Relaxed structures: InAl2Sb2As

In InAl2Sb2As, every Al atom was replaced by B or Ga. Each began in the structure of InAl2Sb2As, and the atoms and the lattice relaxed within its symmetry.

InGa2Sb2As (Imm2), held on the lattice of InAl2Sb2As, relaxed in PBEsol (VASP):
{"group": "Imm2", "cell": {"a": 4.349, "b": 12.945, "c": 6.124}, "sites": [["As", "2a", 0, 0, 0.7712], ["Ga", "4d", 0, 0.1599, 0.9902], ["In", "2b", 0, 0.5, 0.0214], ["Sb", "4d", 0, 0.3274, 0.7385]]}
